Relaxed structures: AcCdPO

In AcCdPO, a fraction x of the P atoms was replaced by As. Every composition used one cell of 16 atoms with 4 of these sites, and the atoms and the lattice relaxed.

AcCdPO (P4/nmm), relaxed in r2SCAN (VASP):
{"group": "P4/nmm", "origin": 2, "cell": {"a": 4.266, "c": 9.364}, "sites": [["Ac", "2c", 0.25, 0.25, 0.6346], ["Cd", "2a", 0.25, 0.75, 0], ["O", "2b", 0.25, 0.75, 0.5], ["P", "2c", 0.25, 0.25, 0.1764]]}

AcCdPO (P4/nmm), relaxed in PBEsol (VASP):
{"group": "P4/nmm", "origin": 2, "cell": {"a": 4.222, "c": 9.165}, "sites": [["Ac", "2c", 0.25, 0.25, 0.6371], ["Cd", "2a", 0.25, 0.75, 0], ["O", "2b", 0.25, 0.75, 0.5], ["P", "2c", 0.25, 0.25, 0.1801]]}

Ac4Cd4AsP3O4 (I4mm), relaxed in PBEsol (VASP):
{"group": "I4mm", "cell": {"a": 5.992, "c": 18.405}, "sites": [["Ac", "2a", 0, 0, 0.4313], ["Ac", "2a", 0, 0, 0.9315], ["Ac", "4b", 0, 0.5, 0.0672], ["As", "2a", 0, 0, 0.1571], ["Cd", "8c", 0.2485, 0.2485, 0.7513], ["O", "8c", 0.2499, 0.2499, 0.4995], ["P", "2a", 0, 0, 0.661], ["P", "4b", 0, 0.5, 0.3408]]}

Ac2Cd2AsPO2 (Imma), relaxed in PBEsol (VASP):
{"group": "Imma", "cell": {"a": 6.012, "b": 6.013, "c": 18.48}, "sites": [["Ac", "4e", 0, 0.25, 0.4326], ["Ac", "4e", 0, 0.25, 0.9328], ["As", "4e", 0, 0.25, 0.1564], ["Cd", "8g", 0.25, 0.0032, 0.75], ["O", "8f", 0.2497, 0, 0.5], ["P", "4e", 0, 0.25, 0.6602]]}

Ac4Cd4As3PO4 (I4mm), relaxed in PBEsol (VASP):
{"group": "I4mm", "cell": {"a": 6.032, "c": 18.549}, "sites": [["Ac", "2a", 0, 0, 0.0662], ["Ac", "2a", 0, 0, 0.566], ["Ac", "4b", 0, 0.5, 0.4326], ["As", "2a", 0, 0, 0.3443], ["As", "4b", 0, 0.5, 0.1572], ["Cd", "8c", 0.2483, 0.2483, 0.7513], ["O", "8c", 0.2499, 0.2499, 0.9995], ["P", "2a", 0, 0, 0.8406]]}

AcCdAsO (P4/nmm), relaxed in r2SCAN (VASP):
{"group": "P4/nmm", "origin": 2, "cell": {"a": 4.32, "c": 9.515}, "sites": [["Ac", "2c", 0.25, 0.25, 0.6301], ["As", "2c", 0.25, 0.25, 0.1828], ["Cd", "2a", 0.25, 0.75, 0], ["O", "2b", 0.25, 0.75, 0.5]]}

AcCdAsO (P4/nmm), relaxed in PBEsol (VASP):
{"group": "P4/nmm", "origin": 2, "cell": {"a": 4.279, "c": 9.312}, "sites": [["Ac", "2c", 0.25, 0.25, 0.6323], ["As", "2c", 0.25, 0.25, 0.1869], ["Cd", "2a", 0.25, 0.75, 0], ["O", "2b", 0.25, 0.75, 0.5]]}
